Crystal record: LiSr5V4O15 (R-3m)

The starting structure is that of LiBa5Nb4O15 (R-3m), with Nb replaced by V, and Ba replaced by Sr.

Method
VASP relaxed the atoms and the lattice in PBE+U, with PBE PAW potentials (Li_sv, O, V_pv, Sr_sv), a 520 eV cutoff, Gaussian smearing of 0.05 eV, U = 3.25 eV on V d and 5×5×5 k-points along the computed cell's own vectors. r2SCAN was run once at that geometry, with no U, from the same starting spins. The spins are collinear and spin–orbit coupling is left out, so no moment has an orbital part. An atom's moment is the part within a sphere round it, so the atoms' moments needn't add up to the cell's. In a test, such moments on V to Ni lay typically 0.2 to 0.4 μB from measured ordered moments. In a test, a search of spin orders like the one below ended with antiparallel spins for three in four known antiferromagnets, and with parallel ones for seven in eight ferromagnets.

Computing times, on virtual CPUs of a shared server
Method | k-points | Work | Runs | Total CPU time
PBE+U (VASP) | 5×5×5 | 1 cell of 25 atoms, relaxed | 5 | 6.2 h
r2SCAN (VASP) | 5×5×5 | 1 cell of 25 atoms, fixed geometry | 1 | 67 min
A total includes any relaxation, mostly from another method's geometry, and further runs for band edges, spin states, other properties or references, whose cells and meshes can differ.

In a metal, r2SCAN tends to overstate moments. The PBE+U formation energy is against the pure elements, each relaxed by the same method but with no U on V. It includes the fitted corrections of Wang et al. (2021) that the Materials Project uses: −0.687 eV for each O and −1.700 eV for each V. In a test on known compounds, such values lay typically 0.05 eV per atom from measured enthalpies, and over 0.18 in one case of ten. It doesn't show whether the crystal is stable against other compounds.

Results
Net spin moment of the 25-atom cell: PBE+U gives 1.00 μB, r2SCAN gives 1.00 μB
Formation energy: PBE+U gives −2.865 eV/atom
Volume: PBE+U gives 11.93 Å³ per atom

In PBE+U the state given has parallel spins, and no gap or one of under 0.1 eV. Its spins started with sizes of 3 μB on V. The crystal was first relaxed from a start with parallel spins, and one other pattern of signs was then tried at that geometry. The first state is the one given. The other had antiparallel spins that cancel, and lay 33 meV per atom of V above it. An order that wasn't tried may lie lower. The relaxation kept the symmetry of the atoms and their starting spins. Any distortions of under 0.02 Å were then averaged out.

Structure
The crystal is trigonal, R-3m (No. 166, hexagonal axes), with a = 5.508 Å, c = 34.039 Å. These and the sites are of the conventional cell, and the computed one has 25 atoms.

Element | Site | Position | Spin moment in PBE+U (μB) | Spin moment in r2SCAN (μB)
Li | 3a | 0, 0, 0 | 0.00 | 0.00
O | 18h | 0.1733, 0.3466, 0.0366 | 0.00 | 0.00
O | 18h | 0.5017, 0.0034, 0.1018 | −0.02 | −0.01
O | 9d | 0, 1/2, 1/2 | −0.05 | −0.04
V | 6c | 0, 0, 0.3964 | 0.04 | 0.05
V | 6c | 0, 0, 0.2002 | 0.59 | 0.51
Sr | 6c | 0, 0, 0.2997 | 0.00 | 0.00
Sr | 6c | 0, 0, 0.0990 | 0.00 | 0.00
Sr | 3b | 0, 0, 1/2 | 0.00 | 0.00